Monoclinic Au3Co2NiO6 from first principles

This crystal was modelled from AuCoO2 (R-3m) by replacing 33.3% of the Co by Ni in an ordered pattern.

The DFT code relaxed the cell in r2SCAN, with the DFT code's soft PAW datasets, plane waves to 500 eV, Gaussian smearing of 0.1 eV. A copy was also relaxed with the hybrid HSE06 and PBEsol.

Computing times, on virtual CPUs of a shared AMD EPYC server
Method | k-points | One run
r2SCAN | 8×8×6 | 3.4 min on 2 CPUs
PBEsol | 8×8×6 | 3.5 min on 1 CPU
r2SCAN+rVV10 | 8×8×6 | 2 min on 2 CPUs
HISS | 8×8×6 | 2.4 min on 16 CPUs
HSE06 | 8×8×6 | 2.5 min on 16 CPUs
One run is the wall time to compute the 12-atom cell from scratch, at fixed geometry with those k-points, plus any analysis of its bands, orbitals and charges, which differs between methods.

r2SCAN tends to overstate a metal's moments. HSE06 tends to make a metal's bands too wide and its moments too large, so a GGA is often nearer to measurement. The density of states is a broadened average over interpolated bands, and can be 20% or more from the value at the Fermi level itself. Bulk Au3Co2NiO6 was computed with parallel spins. At its relaxed geometry under PBEsol, the lower of two antiparallel starts ends about 15 meV per magnetic atom lower, so the moment, gap and stability given are not the ground state's. That test may not hold for r2SCAN, which finds much larger moments.

Property | r2SCAN | HSE06 | PBEsol
Formation energy (eV/atom) | −0.889 | −0.848 | −0.718
Spin moment per atom (μB) | 0.10 | 0.08 | 0.08
Volume per atom (Å³) | 11.10 | 11.12 | 10.90
Density of states within 0.4 eV of E_F (states/eV per atom) | 0.36 | 0.10 | 0.37

It has no band gap in r2SCAN. It has none in HISS or HSE06 either. PBEsol+DMFT in the program w2dynamics has no result, as its Monte Carlo chains stayed in different states.

At 0 K, r2SCAN finds no imaginary vibration at the zone centre.

data_Au3Co2NiO6
_symmetry_space_group_name_H-M 'C2/m'
_symmetry_Int_Tables_number 12
_cell_length_a 5.057
_cell_length_b 8.747
_cell_length_c 6.255
_cell_angle_alpha 90
_cell_angle_beta 105.59
_cell_angle_gamma 90
loop_
_atom_site_label
_atom_site_fract_x
_atom_site_fract_y
_atom_site_fract_z
O1 0.3807 0.3284 0.1594
O2 0.398 0 0.1598
Ni1 0 0 0
Co1 0 0.3334 0
Au1 0 0.5 0.5
Au2 0 0.1716 0.5